Relaxed structures: Hf3C2N

Films of Hf3C2N with (001) faces were cut to different thicknesses. Each has the bulk's composition, and bare surfaces. The in-plane lattice was held at the bulk's, and all atoms relaxed.

Hf3C2N (I4/mmm), relaxed in AM05 (SIESTA):
{"group": "I4/mmm", "cell": {"a": 3.234, "c": 13.737}, "sites": [["C", "4e", 0, 0, 0.1651], ["Hf", "2a", 0, 0, 0], ["Hf", "4e", 0, 0, 0.333], ["N", "2b", 0, 0, 0.5]]}

The (001) surface of Hf3C2N (I4/mmm), 6.9 Å film, relaxed in PBEsol (Quantum ESPRESSO):
6
Lattice="3.233 0 0 0 3.233 0 0 0 17.5793" pbc="T T F"
C 1.617 1.617 6.503
Hf 0 0 6.613
N 0 0 8.79
Hf 1.617 1.617 8.79
Hf 0 0 10.966
C 1.617 1.617 11.077

The (001) surface of Hf3C2N (I4/mmm), 6.9 Å film, relaxed in AM05 (SIESTA):
6
Lattice="3.2338 0 0 0 3.2338 0 0 0 17.5793" pbc="T T F"
C 1.617 1.617 6.498
Hf 0 0 6.615
N 0 0 8.79
Hf 1.617 1.617 8.79
Hf 0 0 10.965
C 1.617 1.617 11.081

The (001) surface of Hf3C2N (I4/mmm), 13.7 Å film, relaxed in PBEsol (Quantum ESPRESSO):
12
Lattice="3.233 0 0 0 3.233 0 0 0 24.4386" pbc="T T F"
C 1.617 1.617 6.536
Hf 0 0 6.607
N 0 0 8.748
Hf 1.617 1.617 8.829
Hf 0 0 11.089
C 1.617 1.617 11.064
Hf 1.617 1.617 13.349
C 0 0 13.375
Hf 0 0 15.61
N 1.617 1.617 15.691
Hf 1.617 1.617 17.832
C 0 0 17.902

The (001) surface of Hf3C2N (I4/mmm), 13.7 Å film, relaxed in AM05 (SIESTA):
12
Lattice="3.2338 0 0 0 3.2338 0 0 0 24.4386" pbc="T T F"
C 1.617 1.617 6.53
Hf 0 0 6.611
N 0 0 8.751
Hf 1.617 1.617 8.83
Hf 0 0 11.09
C 1.617 1.617 11.063
Hf 1.617 1.617 13.348
C 0 0 13.375
Hf 0 0 15.608
N 1.617 1.617 15.688
Hf 1.617 1.617 17.828
C 0 0 17.908

The (001) surface of Hf3C2N (I4/mmm), 20.6 Å film, relaxed in PBEsol (Quantum ESPRESSO):
18
Lattice="3.233 0 0 0 3.233 0 0 0 31.298" pbc="T T F"
C 1.617 1.617 6.517
Hf 0 0 6.598
N 0 0 8.745
Hf 1.617 1.617 8.814
Hf 0 0 11.075
C 1.617 1.617 11.057
Hf 1.617 1.617 13.347
C 0 0 13.386
Hf 0 0 15.649
N 1.617 1.617 15.649
C 0 0 17.912
Hf 1.617 1.617 17.951
Hf 0 0 20.223
C 1.617 1.617 20.241
Hf 1.617 1.617 22.484
N 0 0 22.553
Hf 0 0 24.7
C 1.617 1.617 24.781

The (001) surface of Hf3C2N (I4/mmm), 20.6 Å film, relaxed in AM05 (SIESTA):
18
Lattice="3.2338 0 0 0 3.2338 0 0 0 31.298" pbc="T T F"
C 1.617 1.617 6.512
Hf 0 0 6.602
N 0 0 8.748
Hf 1.617 1.617 8.815
Hf 0 0 11.076
C 1.617 1.617 11.058
Hf 1.617 1.617 13.347
C 0 0 13.387
Hf 0 0 15.649
N 1.617 1.617 15.649
C 0 0 17.911
Hf 1.617 1.617 17.951
Hf 0 0 20.222
C 1.617 1.617 20.24
N 0 0 22.55
Hf 1.617 1.617 22.483
Hf 0 0 24.695
C 1.617 1.617 24.786
